Computed properties of Sr2TiZrS6 (P4/mmm)

This crystal was built from Sr2TiSnO6 (P4/mmm; itself made from SrTiO3 by substitution) by replacing Sn by Zr, then replacing O by S.

We optimised the atoms and lattice with plane-wave PBEsol in Quantum ESPRESSO, keeping the symmetry. For comparison we relaxed it with the machine-learned potential MACE-MPA-0.

Computing times, on virtual CPUs of a shared server
Method | k-points | One run
PBEsol (Quantum ESPRESSO) | 7×7×3 | 2.5 min on 6 CPUs
LAK (VASP) | 7×7×3 | not given
MACE-MPA-0 | n/a | under 1 s on 1 CPU
One run is the wall time to compute the 10-atom cell from scratch, at fixed geometry with those k-points, plus any analysis of its bands, orbitals and charges, which differs between methods.

A machine-learned potential finds that this structure, once disturbed, distorts and gains at least 122 meV per atom. The density of states is a broadened average over interpolated bands, and can be 20% or more from the value at the Fermi level itself. The formation energy's elemental references include the S8 molecule.

The crystal is tetragonal (P4/mmm). Its primitive cell in POSCAR format:
Sr2TiZrS6
1.0
4.8533 0 0
0 4.8533 0
0 0 9.6219
S Ti Sr Zr
6 1 2 1
Direct
0.5 0.5 0.7419
0.5 0 0.5
0 0.5 0.5
0.5 0.5 0.2581
0.5 0 0
0 0.5 0
0.5 0.5 0.5
0 0 0.7354
0 0 0.2646
0.5 0.5 0

At 0 K, MACE-MPA-0 finds it unstable, with imaginary vibration at the zone centre (down to 133i cm⁻¹).

Formation energy (eV/atom): PBEsol gives −1.642, MACE-MPA-0 gives −1.566
Volume per atom (Å³): PBEsol gives 22.66, MACE-MPA-0 gives 23.74
Density of states at E_F (states/eV per atom): PBEsol gives 0.16

It has no band gap in PBEsol, and the states at the Fermi level are mainly S p and Ti d.